Relaxed structures: Ti3MoCuNi

Biaxial strain was applied to Ti3MoCuNi in the (110) plane. Positive strain is tensile. Indices refer to the conventional cell of the ordered crystal (I4/mmm). On the tetragonal axes of the simpler crystal in which Ni and Cu aren't told apart, (110) is of the type {100}. The atoms and the rest of the lattice relaxed, so that the only stress is the imposed one.

Ti3MoCuNi (I4/mmm), relaxed in BEEF-vdW (VASP):
{"group": "I4/mmm", "cell": {"a": 4.461, "c": 17.913}, "sites": [["Cu", "4e", 0, 0, 0.3312], ["Mo", "2a", 0, 0, 0], ["Mo", "2b", 0, 0, 0.5], ["Ni", "4e", 0, 0, 0.1743], ["Ti", "4d", 0, 0.5, 0.25], ["Ti", "8g", 0, 0.5, 0.0831]]}

Ti3MoCuNi (I4/mmm), relaxed in HSE12s (our DFT code):
{"group": "I4/mmm", "cell": {"a": 4.435, "c": 17.723}, "sites": [["Cu", "4e", 0, 0, 0.1693], ["Mo", "2a", 0, 0, 0], ["Mo", "2b", 0, 0, 0.5], ["Ni", "4e", 0, 0, 0.3243], ["Ti", "4d", 0, 0.5, 0.25], ["Ti", "8g", 0, 0.5, 0.0821]]}

Ti3MoCuNi (I4/mmm), -1% biaxial strain in the (110) plane, relaxed in r2SCAN (our DFT code):
{"group": "Fmmm", "cell": {"a": 6.199, "b": 6.336, "c": 17.552}, "sites": [["Cu", "8i", 0, 0, 0.1699], ["Mo", "4a", 0, 0, 0], ["Mo", "4b", 0, 0, 0.5], ["Ni", "8i", 0, 0, 0.3251], ["Ti", "8f", 0.25, 0.25, 0.25], ["Ti", "16j", 0.25, 0.25, 0.0839]]}

Ti3MoCuNi (I4/mmm), -1% biaxial strain in the (110) plane, relaxed in PBEsol (our DFT code):
{"group": "Fmmm", "cell": {"a": 6.166, "b": 6.302, "c": 17.344}, "sites": [["Cu", "8i", 0, 0, 0.1699], ["Mo", "4a", 0, 0, 0], ["Mo", "4b", 0, 0, 0.5], ["Ni", "8i", 0, 0, 0.3252], ["Ti", "8f", 0.25, 0.25, 0.25], ["Ti", "16j", 0.25, 0.25, 0.0838]]}

Ti3MoCuNi (I4/mmm), -1% biaxial strain in the (110) plane, relaxed in r2SCAN+rVV10 (our DFT code):
{"group": "Fmmm", "cell": {"a": 6.186, "b": 6.321, "c": 17.465}, "sites": [["Cu", "8i", 0, 0, 0.17], ["Mo", "4a", 0, 0, 0], ["Mo", "4b", 0, 0, 0.5], ["Ni", "8i", 0, 0, 0.3251], ["Ti", "8f", 0.25, 0.25, 0.25], ["Ti", "16j", 0.25, 0.25, 0.0841]]}

Ti3MoCuNi (I4/mmm), -1% biaxial strain in the (110) plane, relaxed in HSE06 (our DFT code):
{"group": "Fmmm", "cell": {"a": 6.209, "b": 6.343, "c": 17.565}, "sites": [["Cu", "8i", 0, 0, 0.1697], ["Mo", "4a", 0, 0, 0], ["Mo", "4b", 0, 0, 0.5], ["Ni", "8i", 0, 0, 0.3244], ["Ti", "8f", 0.25, 0.25, 0.25], ["Ti", "16j", 0.25, 0.25, 0.0825]]}

Ti3MoCuNi (I4/mmm), +1% biaxial strain in the (110) plane, relaxed in r2SCAN (our DFT code):
{"group": "Fmmm", "cell": {"a": 6.188, "b": 6.324, "c": 17.907}, "sites": [["Cu", "8i", 0, 0, 0.1692], ["Mo", "4a", 0, 0, 0], ["Mo", "4b", 0, 0, 0.5], ["Ni", "8i", 0, 0, 0.3251], ["Ti", "8f", 0.25, 0.25, 0.25], ["Ti", "16j", 0.25, 0.25, 0.0836]]}

Ti3MoCuNi (I4/mmm), +1% biaxial strain in the (110) plane, relaxed in PBEsol (our DFT code):
{"group": "Fmmm", "cell": {"a": 6.156, "b": 6.29, "c": 17.694}, "sites": [["Cu", "8i", 0, 0, 0.3308], ["Mo", "4a", 0, 0, 0], ["Mo", "4b", 0, 0, 0.5], ["Ni", "8i", 0, 0, 0.1747], ["Ti", "8f", 0.25, 0.25, 0.25], ["Ti", "16j", 0.25, 0.25, 0.0834]]}

Ti3MoCuNi (I4/mmm), +1% biaxial strain in the (110) plane, relaxed in r2SCAN+rVV10 (our DFT code):
{"group": "Fmmm", "cell": {"a": 6.177, "b": 6.311, "c": 17.818}, "sites": [["Cu", "8i", 0, 0, 0.3307], ["Mo", "4a", 0, 0, 0], ["Mo", "4b", 0, 0, 0.5], ["Ni", "8i", 0, 0, 0.1749], ["Ti", "8f", 0.25, 0.25, 0.25], ["Ti", "16j", 0.25, 0.25, 0.0838]]}

Ti3MoCuNi (I4/mmm), +1% biaxial strain in the (110) plane, relaxed in HSE06 (our DFT code):
{"group": "Fmmm", "cell": {"a": 6.203, "b": 6.335, "c": 17.92}, "sites": [["Cu", "8i", 0, 0, 0.3311], ["Mo", "4a", 0, 0, 0], ["Mo", "4b", 0, 0, 0.5], ["Ni", "8i", 0, 0, 0.1759], ["Ti", "8f", 0.25, 0.25, 0.25], ["Ti", "16j", 0.25, 0.25, 0.0821]]}

Ti3MoCuNi (I4/mmm), +2% biaxial strain in the (110) plane, relaxed in r2SCAN (our DFT code):
{"group": "Fmmm", "cell": {"a": 6.122, "b": 6.386, "c": 18.084}, "sites": [["Cu", "8i", 0, 0, 0.1688], ["Mo", "4a", 0, 0, 0], ["Mo", "4b", 0, 0, 0.5], ["Ni", "8i", 0, 0, 0.3251], ["Ti", "8f", 0.25, 0.25, 0.25], ["Ti", "16j", 0.25, 0.25, 0.0835]]}

Ti3MoCuNi (I4/mmm), +2% biaxial strain in the (110) plane, relaxed in PBEsol (our DFT code):
{"group": "Fmmm", "cell": {"a": 6.085, "b": 6.353, "c": 17.869}, "sites": [["Cu", "8i", 0, 0, 0.3311], ["Mo", "4a", 0, 0, 0], ["Mo", "4b", 0, 0, 0.5], ["Ni", "8i", 0, 0, 0.1746], ["Ti", "8f", 0.25, 0.25, 0.25], ["Ti", "16j", 0.25, 0.25, 0.0834]]}

Ti3MoCuNi (I4/mmm), +2% biaxial strain in the (110) plane, relaxed in BEEF-vdW (VASP):
{"group": "Fmmm", "cell": {"a": 6.166, "b": 6.434, "c": 18.276}, "sites": [["Cu", "8i", 0, 0, 0.332], ["Mo", "4a", 0, 0, 0], ["Mo", "4b", 0, 0, 0.5], ["Ni", "8i", 0, 0, 0.174], ["Ti", "8f", 0.25, 0.25, 0.25], ["Ti", "16j", 0.25, 0.25, 0.0829]]}

Ti3MoCuNi (I4/mmm), +2% biaxial strain in the (110) plane, relaxed in r2SCAN+rVV10 (our DFT code):
{"group": "Fmmm", "cell": {"a": 6.109, "b": 6.373, "c": 17.995}, "sites": [["Cu", "8i", 0, 0, 0.1689], ["Mo", "4a", 0, 0, 0], ["Mo", "4b", 0, 0, 0.5], ["Ni", "8i", 0, 0, 0.3252], ["Ti", "8f", 0.25, 0.25, 0.25], ["Ti", "16j", 0.25, 0.25, 0.0837]]}

Ti3MoCuNi (I4/mmm), +2% biaxial strain in the (110) plane, relaxed in HSE12s (our DFT code):
{"group": "Fmmm", "cell": {"a": 6.13, "b": 6.396, "c": 18.08}, "sites": [["Cu", "8i", 0, 0, 0.3315], ["Mo", "4a", 0, 0, 0], ["Mo", "4b", 0, 0, 0.5], ["Ni", "8i", 0, 0, 0.1761], ["Ti", "8f", 0.25, 0.25, 0.25], ["Ti", "16j", 0.25, 0.25, 0.082]]}

Ti3MoCuNi (I4/mmm), +2% biaxial strain in the (110) plane, relaxed in HSE06 (our DFT code):
{"group": "Fmmm", "cell": {"a": 6.13, "b": 6.397, "c": 18.097}, "sites": [["Cu", "8i", 0, 0, 0.3316], ["Mo", "4a", 0, 0, 0], ["Mo", "4b", 0, 0, 0.5], ["Ni", "8i", 0, 0, 0.1761], ["Ti", "8f", 0.25, 0.25, 0.25], ["Ti", "16j", 0.25, 0.25, 0.0821]]}

Ti3MoCuNi (I4/mmm), +2% biaxial strain in the (110) plane, other dimensions held, relaxed in r2SCAN (our DFT code):
{"group": "Fmmm", "cell": {"a": 6.261, "b": 6.386, "c": 18.084}, "sites": [["Cu", "8i", 0, 0, 0.3308], ["Mo", "4a", 0, 0, 0], ["Mo", "4b", 0, 0, 0.5], ["Ni", "8i", 0, 0, 0.1756], ["Ti", "8f", 0.25, 0.25, 0.25], ["Ti", "16j", 0.25, 0.25, 0.0829]]}

Ti3MoCuNi (I4/mmm), +2% biaxial strain in the (110) plane, other dimensions held, relaxed in PBEsol (our DFT code):
{"group": "Fmmm", "cell": {"a": 6.228, "b": 6.353, "c": 17.869}, "sites": [["Cu", "8i", 0, 0, 0.3307], ["Mo", "4a", 0, 0, 0], ["Mo", "4b", 0, 0, 0.5], ["Ni", "8i", 0, 0, 0.1754], ["Ti", "8f", 0.25, 0.25, 0.25], ["Ti", "16j", 0.25, 0.25, 0.0829]]}

Ti3MoCuNi (I4/mmm), +2% biaxial strain in the (110) plane, other dimensions held, relaxed in r2SCAN+rVV10 (our DFT code):
{"group": "Fmmm", "cell": {"a": 6.248, "b": 6.373, "c": 17.995}, "sites": [["Cu", "8i", 0, 0, 0.3307], ["Mo", "4a", 0, 0, 0], ["Mo", "4b", 0, 0, 0.5], ["Ni", "8i", 0, 0, 0.1755], ["Ti", "8f", 0.25, 0.25, 0.25], ["Ti", "16j", 0.25, 0.25, 0.0833]]}

Ti3MoCuNi (I4/mmm), +2% biaxial strain in the (110) plane, other dimensions held, relaxed in HSE06 (our DFT code):
{"group": "Fmmm", "cell": {"a": 6.272, "b": 6.397, "c": 18.097}, "sites": [["Cu", "8i", 0, 0, 0.3312], ["Mo", "4a", 0, 0, 0], ["Mo", "4b", 0, 0, 0.5], ["Ni", "8i", 0, 0, 0.1767], ["Ti", "8f", 0.25, 0.25, 0.25], ["Ti", "16j", 0.25, 0.25, 0.0813]]}
